Relaxed structures: CaCu2Sn2

A uniaxial stress strained CaCu2Sn2 along [001]. Positive strain is tensile. The atoms and the rest of the lattice relaxed, so that the only stress is the imposed one.

CaCu2Sn2 (C2/m), relaxed in BLYP (VASP):
{"group": "C2/m", "cell": {"a": 11.335, "b": 4.372, "c": 4.927, "beta": 108.12}, "sites": [["Ca", "2a", 0, 0, 0], ["Cu", "4i", 0.2409, 0.5, 0.1352], ["Sn", "4i", 0.1414, 0.5, 0.5657]]}

CaCu2Sn2 (C2/m), relaxed in OFR2 (VASP):
{"group": "C2/m", "cell": {"a": 10.869, "b": 4.188, "c": 4.776, "beta": 107.61}, "sites": [["Ca", "2a", 0, 0, 0], ["Cu", "4i", 0.239, 0.5, 0.1349], ["Sn", "4i", 0.1423, 0.5, 0.5691]]}

CaCu2Sn2 (C2/m), relaxed in LDA (CP2K):
{"group": "C2/m", "cell": {"a": 10.733, "b": 4.153, "c": 4.731, "beta": 107.94}, "sites": [["Ca", "2a", 0, 0, 0], ["Cu", "4i", 0.2393, 0.5, 0.1356], ["Sn", "4i", 0.1416, 0.5, 0.568]]}

CaCu2Sn2 (C2/m), -0.5% uniaxial strain along [001], relaxed in r2SCAN (our DFT code):
{"group": "C2/m", "cell": {"a": 10.939, "b": 4.228, "c": 4.78, "beta": 107.48}, "sites": [["Ca", "2a", 0, 0, 0], ["Cu", "4i", 0.2399, 0.5, 0.1355], ["Sn", "4i", 0.1427, 0.5, 0.5702]]}

CaCu2Sn2 (C2/m), -0.5% uniaxial strain along [001], relaxed in PBEsol (our DFT code):
{"group": "C2/m", "cell": {"a": 10.833, "b": 4.189, "c": 4.772, "beta": 107.71}, "sites": [["Ca", "2a", 0, 0, 0], ["Cu", "4i", 0.2388, 0.5, 0.1337], ["Sn", "4i", 0.1428, 0.5, 0.568]]}

CaCu2Sn2 (C2/m), -0.5% uniaxial strain along [001], relaxed in BLYP (VASP):
{"group": "C2/m", "cell": {"a": 11.358, "b": 4.377, "c": 4.9, "beta": 107.96}, "sites": [["Ca", "2a", 0, 0, 0], ["Cu", "4i", 0.2414, 0.5, 0.1362], ["Sn", "4i", 0.1408, 0.5, 0.5661]]}

CaCu2Sn2 (C2/m), -0.5% uniaxial strain along [001], relaxed in r2SCAN+D3(BJ) (our DFT code):
{"group": "C2/m", "cell": {"a": 10.851, "b": 4.194, "c": 4.754, "beta": 107.58}, "sites": [["Ca", "2a", 0, 0, 0], ["Cu", "4i", 0.2396, 0.5, 0.1355], ["Sn", "4i", 0.1422, 0.5, 0.5692]]}

CaCu2Sn2 (C2/m), -0.5% uniaxial strain along [001], relaxed in HSE06 (our DFT code):
{"group": "C2/m", "cell": {"a": 10.972, "b": 4.214, "c": 4.843, "beta": 107.15}, "sites": [["Ca", "2a", 0, 0, 0], ["Cu", "4i", 0.2356, 0.5, 0.1326], ["Sn", "4i", 0.1434, 0.5, 0.5707]]}

CaCu2Sn2 (C2/m), -0.5% uniaxial strain along [001], relaxed in LDA (CP2K):
{"group": "C2/m", "cell": {"a": 10.755, "b": 4.16, "c": 4.706, "beta": 107.87}, "sites": [["Ca", "2a", 0, 0, 0], ["Cu", "4i", 0.2399, 0.5, 0.1365], ["Sn", "4i", 0.1411, 0.5, 0.568]]}

CaCu2Sn2 (C2/m), -1% uniaxial strain along [001], relaxed in r2SCAN (our DFT code):
{"group": "C2/m", "cell": {"a": 10.961, "b": 4.233, "c": 4.756, "beta": 107.42}, "sites": [["Ca", "2a", 0, 0, 0], ["Cu", "4i", 0.2404, 0.5, 0.1364], ["Sn", "4i", 0.1421, 0.5, 0.5703]]}

CaCu2Sn2 (C2/m), -1% uniaxial strain along [001], relaxed in PBEsol (our DFT code):
{"group": "C2/m", "cell": {"a": 10.853, "b": 4.194, "c": 4.748, "beta": 107.62}, "sites": [["Ca", "2a", 0, 0, 0], ["Cu", "4i", 0.2393, 0.5, 0.1344], ["Sn", "4i", 0.1422, 0.5, 0.568]]}

CaCu2Sn2 (C2/m), -1% uniaxial strain along [001], relaxed in BLYP (VASP):
{"group": "C2/m", "cell": {"a": 11.38, "b": 4.382, "c": 4.875, "beta": 107.88}, "sites": [["Ca", "2a", 0, 0, 0], ["Cu", "4i", 0.2419, 0.5, 0.1371], ["Sn", "4i", 0.1403, 0.5, 0.5662]]}

CaCu2Sn2 (C2/m), -1% uniaxial strain along [001], relaxed in r2SCAN+D3(BJ) (our DFT code):
{"group": "C2/m", "cell": {"a": 10.871, "b": 4.2, "c": 4.731, "beta": 107.52}, "sites": [["Ca", "2a", 0, 0, 0], ["Cu", "4i", 0.2401, 0.5, 0.1364], ["Sn", "4i", 0.1416, 0.5, 0.5693]]}

CaCu2Sn2 (C2/m), -1% uniaxial strain along [001], relaxed in HSE06 (our DFT code):
{"group": "C2/m", "cell": {"a": 10.98, "b": 4.22, "c": 4.818, "beta": 107.02}, "sites": [["Ca", "2a", 0, 0, 0], ["Cu", "4i", 0.236, 0.5, 0.1333], ["Sn", "4i", 0.143, 0.5, 0.571]]}

CaCu2Sn2 (C2/m), -1% uniaxial strain along [001], relaxed in LDA (CP2K):
{"group": "C2/m", "cell": {"a": 10.776, "b": 4.165, "c": 4.683, "beta": 107.81}, "sites": [["Ca", "2a", 0, 0, 0], ["Cu", "4i", 0.2405, 0.5, 0.1374], ["Sn", "4i", 0.1405, 0.5, 0.568]]}

CaCu2Sn2 (C2/m), -1.5% uniaxial strain along [001], relaxed in r2SCAN (our DFT code):
{"group": "C2/m", "cell": {"a": 10.986, "b": 4.238, "c": 4.732, "beta": 107.38}, "sites": [["Ca", "2a", 0, 0, 0], ["Cu", "4i", 0.241, 0.5, 0.1374], ["Sn", "4i", 0.1415, 0.5, 0.5703]]}

CaCu2Sn2 (C2/m), -1.5% uniaxial strain along [001], relaxed in PBEsol (our DFT code):
{"group": "C2/m", "cell": {"a": 10.875, "b": 4.2, "c": 4.724, "beta": 107.57}, "sites": [["Ca", "2a", 0, 0, 0], ["Cu", "4i", 0.24, 0.5, 0.1354], ["Sn", "4i", 0.1417, 0.5, 0.568]]}

CaCu2Sn2 (C2/m), -1.5% uniaxial strain along [001], relaxed in BLYP (VASP):
{"group": "C2/m", "cell": {"a": 11.403, "b": 4.387, "c": 4.851, "beta": 107.83}, "sites": [["Ca", "2a", 0, 0, 0], ["Cu", "4i", 0.2426, 0.5, 0.1382], ["Sn", "4i", 0.1398, 0.5, 0.5662]]}

CaCu2Sn2 (C2/m), -1.5% uniaxial strain along [001], relaxed in r2SCAN+D3(BJ) (our DFT code):
{"group": "C2/m", "cell": {"a": 10.893, "b": 4.205, "c": 4.707, "beta": 107.48}, "sites": [["Ca", "2a", 0, 0, 0], ["Cu", "4i", 0.2408, 0.5, 0.1375], ["Sn", "4i", 0.141, 0.5, 0.5693]]}

CaCu2Sn2 (C2/m), -1.5% uniaxial strain along [001], relaxed in OFR2 (VASP):
{"group": "C2/m", "cell": {"a": 10.92, "b": 4.202, "c": 4.703, "beta": 107.48}, "sites": [["Ca", "2a", 0, 0, 0], ["Cu", "4i", 0.2408, 0.5, 0.1379], ["Sn", "4i", 0.1406, 0.5, 0.5692]]}

CaCu2Sn2 (C2/m), -1.5% uniaxial strain along [001], relaxed in HSE06 (our DFT code):
{"group": "C2/m", "cell": {"a": 10.991, "b": 4.227, "c": 4.794, "beta": 106.93}, "sites": [["Ca", "2a", 0, 0, 0], ["Cu", "4i", 0.2367, 0.5, 0.1341], ["Sn", "4i", 0.1425, 0.5, 0.5712]]}

CaCu2Sn2 (C2/m), -1.5% uniaxial strain along [001], relaxed in LDA (CP2K):
{"group": "C2/m", "cell": {"a": 10.799, "b": 4.171, "c": 4.659, "beta": 107.77}, "sites": [["Ca", "2a", 0, 0, 0], ["Cu", "4i", 0.2412, 0.5, 0.1385], ["Sn", "4i", 0.14, 0.5, 0.568]]}

CaCu2Sn2 (C2/m), -1.5% uniaxial strain along [001], other dimensions held, relaxed in r2SCAN (our DFT code):
{"group": "C2/m", "cell": {"a": 10.906, "b": 4.223, "c": 4.732, "beta": 107.3}, "sites": [["Ca", "2a", 0, 0, 0], ["Cu", "4i", 0.2405, 0.5, 0.1368], ["Sn", "4i", 0.1417, 0.5, 0.5703]]}

CaCu2Sn2 (C2/m), -1.5% uniaxial strain along [001], other dimensions held, relaxed in PBEsol (our DFT code):
{"group": "C2/m", "cell": {"a": 10.801, "b": 4.184, "c": 4.724, "beta": 107.55}, "sites": [["Ca", "2a", 0, 0, 0], ["Cu", "4i", 0.2395, 0.5, 0.1349], ["Sn", "4i", 0.1418, 0.5, 0.5679]]}

CaCu2Sn2 (C2/m), -1.5% uniaxial strain along [001], other dimensions held, relaxed in BLYP (VASP):
{"group": "C2/m", "cell": {"a": 11.325, "b": 4.373, "c": 4.851, "beta": 107.86}, "sites": [["Ca", "2a", 0, 0, 0], ["Cu", "4i", 0.2422, 0.5, 0.1377], ["Sn", "4i", 0.1399, 0.5, 0.566]]}

CaCu2Sn2 (C2/m), -1.5% uniaxial strain along [001], other dimensions held, relaxed in r2SCAN+D3(BJ) (our DFT code):
{"group": "C2/m", "cell": {"a": 10.819, "b": 4.188, "c": 4.707, "beta": 107.41}, "sites": [["Ca", "2a", 0, 0, 0], ["Cu", "4i", 0.2403, 0.5, 0.1368], ["Sn", "4i", 0.1412, 0.5, 0.5693]]}

CaCu2Sn2 (C2/m), -1.5% uniaxial strain along [001], other dimensions held, relaxed in HSE06 (our DFT code):
{"group": "C2/m", "cell": {"a": 10.949, "b": 4.21, "c": 4.794, "beta": 107.02}, "sites": [["Ca", "2a", 0, 0, 0], ["Cu", "4i", 0.2363, 0.5, 0.1337], ["Sn", "4i", 0.1425, 0.5, 0.5707]]}

CaCu2Sn2 (C2/m), -1.5% uniaxial strain along [001], other dimensions held, relaxed in LDA (CP2K):
{"group": "C2/m", "cell": {"a": 10.721, "b": 4.154, "c": 4.659, "beta": 107.69}, "sites": [["Ca", "2a", 0, 0, 0], ["Cu", "4i", 0.2406, 0.5, 0.1378], ["Sn", "4i", 0.1401, 0.5, 0.5681]]}
